Orthorhombic LaCoIn2 from first principles

The starting structure is that of LaRhSn2 (Cmcm), with Rh replaced by Co, and Sn replaced by In.

VASP relaxed the atoms and the lattice in PBE, with PBE PAW potentials (Co, In_d, La), a 520 eV cutoff, Gaussian smearing of 0.1 eV and 6×6×3 k-points along the computed cell's own vectors. The spins are collinear and spin–orbit coupling is left out, so no moment has an orbital part. An atom's moment is the part within a sphere round it, so the atoms' moments needn't add up to the cell's. In a test, a search of spin orders like the one below ended with antiparallel spins for three in four known antiferromagnets, and with parallel ones for seven in eight ferromagnets.

Computing times, on virtual CPUs of a shared Intel Xeon server
Method | k-points | Work | Runs | Total CPU time
PBE (VASP) | 6×6×3 | 1 cell of 16 atoms, relaxed | 5 | 13 h
A total includes any relaxation, mostly from another method's geometry, and further runs for band edges, spin states, other properties or references, whose cells and meshes can differ.

The PBE formation energy is against the pure elements, each relaxed by the same method, and has no fitted corrections. In a test on known compounds, such values lay typically 0.05 eV per atom from measured enthalpies, and over 0.18 in one case of ten. It doesn't show whether the crystal is stable against other compounds.

The crystal is orthorhombic, Cmcm (No. 63), with a = 4.314 Å, b = 17.381 Å, c = 10.011 Å. These and the sites are of the conventional cell, and the computed one has 16 atoms.

Element | Site | Position | Spin moment in PBE (μB)
Co | 8f | 0, 0.6386, 0.0238 | 0.26
In | 4c | 0, 0.3915, 1/4 | 0.00
In | 4c | 0, 0.5564, 1/4 | 0.00
In | 8f | 0, 0.1995, 0.5828 | 0.00
La | 4a | 0, 0, 0 | −0.01
La | 4c | 0, 0.1900, 1/4 | 0.00

Property | Method and value
Net spin moment of the 16-atom cell | PBE gives 1.02 μB
Formation energy | PBE gives −0.247 eV/atom
Volume | PBE gives 23.46 Å³ per atom

In PBE the state given has parallel spins, and no gap or one of under 0.1 eV. Its spins started with sizes of 2.5 μB on Co. The crystal was first relaxed from a start with parallel spins, and two other patterns of signs were then tried at that geometry. The first state is the one given. The nearest other had no atom with a moment of 0.1 μB or more, with a net moment of 0.00 μB for this cell, and lay within 1 meV per atom of Co of it, above or below. So small a difference leaves the true order open. The relaxation kept the symmetry of the atoms and their starting spins. Any distortions of under 0.02 Å were then averaged out.